Crystal record: Mo4ZrN4 (I4/m)

This crystal was derived from Ti4NbN4 (I4/m) by replacing Ti by Mo, then replacing Nb by Zr.

Structure relaxed by r2SCAN in our DFT code. Also run on that structure: the hybrid HSE06 (our DFT code). Relaxed separately: PBEsol (our DFT code) and the machine-learned potential PET-OMat-S.

Computing times, on virtual CPUs of a shared AMD EPYC server
Method | k-points | One run
r2SCAN (our DFT code) | 9×9×9 | 60 s on 1 CPU
r2SCAN (VASP) | 9×9×9 | not given
PBEsol (our DFT code) | 9×9×9 | 56 s on 1 CPU
r2SCAN+SOC (our DFT code) | 9×9×9 | 2.1 min on 2 CPUs
HSE06 (our DFT code) | 9×9×9 | 2 min on 8 CPUs
HSE12s (our DFT code) | 9×9×9 | 1.7 min on 8 CPUs
PET-OMat-S | n/a | under 1 s on 1 CPU
One run is the wall time to compute the 9-atom cell from scratch, at fixed geometry with those k-points, plus any analysis of its bands, orbitals and charges, which differs between methods.

A machine-learned potential finds that this structure, once disturbed, distorts and gains at least 16 meV per atom. HSE06 tends to make a metal's bands too wide and its moments too large, so a GGA is often nearer to measurement. The density of states is a broadened average over interpolated bands, and can be 20% or more from the value at the Fermi level itself.

Property | r2SCAN | HSE06 | PBEsol | PET-OMat-S
Formation energy (eV/atom) | −0.582 | n/a | −0.634 | −0.521
Volume per atom (Å³) | 11.13 | n/a | 10.89 | 11.17
Density of states at E_F (states/eV per atom) | 0.42 | 0.33 | 0.45 | n/a
Highest phonon at Γ (cm⁻¹) | n/a | n/a | 593 | 573

It has no band gap in r2SCAN, and the states at the Fermi level are mainly Mo d. It has none in HSE06 or HSE12s either.

At 0 K, PBEsol finds it unstable, with imaginary vibration at the zone centre (down to 68i cm⁻¹).

The crystal is tetragonal (I4/m). Its primitive cell in extended XYZ format, in Å:
9
Lattice="-3.4234 3.4234 2.1363 3.4234 -3.4234 2.1363 3.4234 3.4234 -2.1363" pbc="T T T"
N 4.693 0.636 0
N -1.269 2.787 2.136
N 0.636 2.154 0
N 2.787 1.269 2.136
Mo 2.748 1.558 0
Mo 0.675 1.865 2.136
Mo 1.558 4.099 0
Mo 1.865 -0.675 2.136
Zr 0 0 0